Relaxed structures: Ta2NbMoC4

Biaxial strain was applied to Ta2NbMoC4 in the (001) plane. Positive strain is tensile. Indices refer to the conventional cell of the ordered crystal (Cm). The atoms and the rest of the lattice relaxed, so that the only stress is the imposed one.

Ta2NbMoC4 (Cm), +0.8% biaxial strain in the (001) plane, relaxed in PBE (GPAW):
{"group": "Cm", "cell": {"a": 10.481, "b": 3.168, "c": 5.464, "beta": 100.04}, "sites": [["C", "2a", 0.1248, 0.5, 0.8738], ["C", "2a", 0.1251, 0, 0.3762], ["C", "2a", 0.3752, 0.5, 0.6303], ["C", "2a", 0.3756, 0, 0.1194], ["Mo", "2a", 0.4908, 0, 0.4942], ["Nb", "2a", 0.259, 0.5, 0.2562], ["Ta", "2a", 0.0003, 0, 0.0044], ["Ta", "2a", 0.2493, 0, 0.7456]]}

Ta2NbMoC4 (Cm), +1.6% biaxial strain in the (001) plane, relaxed in PBE (GPAW):
{"group": "Cm", "cell": {"a": 10.565, "b": 3.193, "c": 5.44, "beta": 100.03}, "sites": [["C", "2a", 0.1249, 0.5, 0.8737], ["C", "2a", 0.125, 0, 0.3762], ["C", "2a", 0.3748, 0.5, 0.6299], ["C", "2a", 0.3761, 0, 0.1198], ["Mo", "2a", 0.4902, 0, 0.4958], ["Nb", "2a", 0.2592, 0.5, 0.2549], ["Ta", "2a", 0.0001, 0, 0.004], ["Ta", "2a", 0.2498, 0, 0.7457]]}

Ta2NbMoC4 (Cm), +2.4% biaxial strain in the (001) plane, relaxed in PBE (GPAW):
{"group": "Cm", "cell": {"a": 10.648, "b": 3.218, "c": 5.416, "beta": 100.05}, "sites": [["C", "2a", 0.125, 0.5, 0.8736], ["C", "2a", 0.125, 0, 0.3762], ["C", "2a", 0.3744, 0.5, 0.6294], ["C", "2a", 0.3766, 0, 0.1204], ["Mo", "2a", 0.4896, 0, 0.4979], ["Nb", "2a", 0.2593, 0.5, 0.2533], ["Ta", "2a", 0.2503, 0, 0.7453], ["Ta", "2a", 0.4999, 0.5, 0.0039]]}

Ta2NbMoC4 (Cm), +2.4% biaxial strain in the (001) plane, other dimensions held, relaxed in PBE (GPAW):
{"group": "Cm", "cell": {"a": 10.648, "b": 3.218, "c": 5.493, "beta": 100.33}, "sites": [["C", "2a", 0.125, 0.5, 0.8736], ["C", "2a", 0.1251, 0, 0.3761], ["C", "2a", 0.3744, 0.5, 0.6304], ["C", "2a", 0.3765, 0, 0.1196], ["Mo", "2a", 0.4884, 0, 0.4968], ["Nb", "2a", 0.2606, 0.5, 0.2544], ["Ta", "2a", 0.0002, 0, 0.0051], ["Ta", "2a", 0.2497, 0, 0.7441]]}
